Computed properties of Ti4O4TeS3 (I4mm)

Ti4O4TeS3 was modelled from ZrOTe (P4/nmm) by replacing 75% of the Te by S in an ordered pattern, then replacing Zr by Ti.

How was it computed?
r2SCAN+D3(BJ): meta-GGA DFT (VASP), gave the structure
HSE06+D3(BJ): hybrid DFT (VASP), at the r2SCAN+D3(BJ) geometry
rev-vdW-DF2: plane-wave DFT (VASP), relaxed for itself

Computing times, on virtual CPUs of a shared AMD EPYC server
Method | k-points | One run
r2SCAN+D3(BJ) (VASP) | 7×7×7 | 5 min on 2 CPUs
rev-vdW-DF2 (VASP) | 7×7×7 | 3.7 min on 2 CPUs
HSE06+D3(BJ) (VASP) | 4×4×4 | 24 min on 16 CPUs
One run is the wall time to compute the 12-atom cell from scratch, at fixed geometry with those k-points, plus any analysis of its bands, orbitals and charges, which differs between methods.

Spin-orbit coupling is left out of the properties listed below, though the crystal holds Te. The formation energy's elemental references include the S8 molecule. Optical values are for the mean permittivity over polarisations, from direct transitions, broadened by 0.1 eV or more, and lack excitons, local fields and phonons. They have a k-mesh of their own (10×10×10), which can leave them a few per cent off. For HSE06+D3(BJ) they come from the transitions of r2SCAN+D3(BJ), all moved by the difference between the direct gaps, which can jump by a few tenths of an eV where that gap changes its k-point or its bands. The onset of absorption is not the band gap. In tests on known crystals, it was typically 23% too low in PBEsol and 8% too low in r2SCAN, but 9% too high with the hybrid HSE06.

Where are the atoms?
{"space_group": "I4mm (No. 107)", "abc_angstrom": [4.666, 4.666, 16.223], "angles": [90, 90, 90], "sites": [["O", "8c", 0.2482, 0.2482, 0.2481], ["Ti", "4b", 0, 0.5, 0.3191], ["Ti", "2a", 0, 0, 0.6778], ["Ti", "2a", 0, 0, 0.1739], ["S", "4b", 0, 0.5, 0.0975], ["Te", "2a", 0, 0, 0.4251], ["S", "2a", 0, 0, 0.8975]]}

What does the calculation predict?
Band gap (eV): r2SCAN+D3(BJ) gives 0.47, HSE06+D3(BJ) gives 1.02, rev-vdW-DF2 gives 0.22
Formation energy (eV/atom): r2SCAN+D3(BJ) gives −2.198, rev-vdW-DF2 gives −2.111
Volume per atom (Å³): r2SCAN+D3(BJ) gives 14.72, rev-vdW-DF2 gives 14.79
Onset of strong absorption (10 per μm), in eV: r2SCAN+D3(BJ) gives 1.25, HSE06+D3(BJ) gives 1.61, rev-vdW-DF2 gives 1.01

In r2SCAN+D3(BJ) the gap is indirect; the valence edge is mainly Te p and S p; the conduction edge is mainly Ti d. The Bethe-Salpeter method HSE06+BSE in the program VASP has no result, as it failed a test of convergence.